Crystal record: Re3Mn3In2C2 (P4mm)

The starting structure is that of Mn3SnC (Pm-3m), with half of the Mn replaced by Re and Sn replaced by In in one ordered arrangement.

PBEsol: plane-wave DFT (our DFT code), gave the structure
SevenNet-l3i5: machine-learned potential, relaxed for itself
r2SCAN: meta-GGA DFT (our DFT code), at the PBEsol geometry
LDA: plane-wave DFT (VASP), at the PBEsol geometry

Computing times, on virtual CPUs of a shared Intel Xeon (Granite Rapids) server
Method | k-points | One run
PBEsol (our DFT code) | 8×8×4 | 2.5 min on 4 CPUs
LDA (VASP) | 8×8×4 | not given
r2SCAN (our DFT code) | 8×8×4 | 3.5 min on 2 CPUs
SevenNet-l3i5 | n/a | under 1 s on 1 CPU
One run is the wall time to compute the 10-atom cell from scratch, at fixed geometry with those k-points, plus any analysis of its bands, orbitals and charges, which differs between methods.

The density of states is a broadened average over interpolated bands, and can be 20% or more from the value at the Fermi level itself. The formation energy's elemental references include diamond-cubic C and antiferromagnetic fcc Mn. Bulk Re3Mn3In2C2 was computed with parallel spins. At its relaxed geometry under PBEsol, the lower of two antiparallel starts ends about 20 meV per magnetic atom lower, so the moment, gap and stability given are not the ground state's. The k-mesh alone can make changes of about 3% in the density of states, so its trend here is hardly resolved.

Tetragonal, P4mm (No. 99), with a = 4.036 Å, c = 7.994 Å
C 1b (1/2, 1/2, 0.258), 1b (1/2, 1/2, 0.740)
Mn 2c (0, 1/2, 0.251), 1b (1/2, 1/2, 0.493)
In 1a (0, 0, 0.011), 1a (0, 0, 0.491)
Re 1b (1/2, 1/2, 0.007), 2c (0, 1/2, 0.749)

At 0 K, SevenNet-l3i5 finds it unstable, with imaginary vibration at the zone centre (down to 45i cm⁻¹). In PBEsol it is unstable against its elements.

Method | Formation energy (eV/atom) | Spin moment per atom (μB) | Volume per atom (Å³) | Density of states at E_F (states/eV per atom)
PBEsol | 0.221 | 0.65 | 13.02 | 0.95
SevenNet-l3i5 | 0.253 | n/a | 13.57 | n/a
r2SCAN | n/a | 1.00 | n/a | 0.71
LDA | n/a | 0.51 | n/a | 0.97

It has no band gap in PBEsol, and the states at the Fermi level are mainly Mn d and Re d.